Relaxed structures: In3AlP3As

One point defect at a time was put into In3AlP3As: Al vacancy; P vacancy. The perfect cell has 32 atoms. Its lattice was held, and the atoms relaxed.

In3AlP3As (R3m), relaxed in PBE (VASP):
{"group": "R3m", "cell": {"a": 8.327, "c": 10.23}, "sites": [["Al", "3a", 0, 0, 0.9943], ["As", "3a", 0, 0, 0.2375], ["In", "9b", 0.169, 0.338, 0.3354], ["P", "9b", 0.1742, 0.3484, 0.5873]]}

A neutral Al vacancy in In3AlP3As (R3m), 32-atom cell, spin-polarized, relaxed in PBE (VASP):
{"group": "R3m", "cell": {"a": 16.654, "c": 10.23}, "sites": [["Al", "9b", 0.1671, 0.3342, 0.3286], ["As", "3a", 0, 0, 0.2045], ["As", "9b", 0.1673, 0.3347, 0.5736], ["In", "9b", 0.082, 0.1641, 0.6749], ["In", "9b", 0.1619, 0.0809, 0.3316], ["In", "18c", 0.0052, 0.252, 0.0023], ["P", "9b", 0.0793, 0.1585, 0.9249], ["P", "9b", 0.1724, 0.0862, 0.5863], ["P", "18c", 0.0081, 0.2528, 0.2546]]}

A neutral P vacancy in In3AlP3As (R3m), 32-atom cell, spin-polarized, relaxed in PBE (VASP):
31
Lattice="-8.327 -4.8076 3.4099 0 -9.6152 -3.4099 8.327 -4.8076 3.4099" pbc="T T T"
Al -0.005 -9.612 -3.399
As 0.088 -9.666 -0.891
P 1.993 -13.257 -0.823
P 6.326 -13.268 -0.815
P 4.15 -9.52 -0.823
In -4.201 -14.333 0.003
In -2.068 -10.86 0.041
Al -3.797 -7.423 -0.036
In 0.044 -7.202 0.041
In 1.986 -3.618 0.003
In 2.199 -10.885 0.325
As -4.249 -7.162 2.362
P 4.184 -14.394 2.532
As 0.064 -14.164 2.456
P 6.231 -10.849 2.532
As 3.971 -7.396 2.456
P -6.137 -10.87 2.584
P -2.217 -10.844 2.613
P -0.045 -7.081 2.613
P -1.982 -3.673 2.584
In -2.051 -15.566 3.348
In 4.128 -4.863 3.348
In 2.061 -15.609 3.41
Al -4.17 -12.055 3.373
In 0.181 -11.55 3.388
In 1.766 -8.804 3.388
In -2.116 -8.394 3.409
In 6.221 -8.403 3.41
Al 0.028 -4.784 3.373
P -0.039 -11.871 5.99
P 1.934 -8.453 5.99
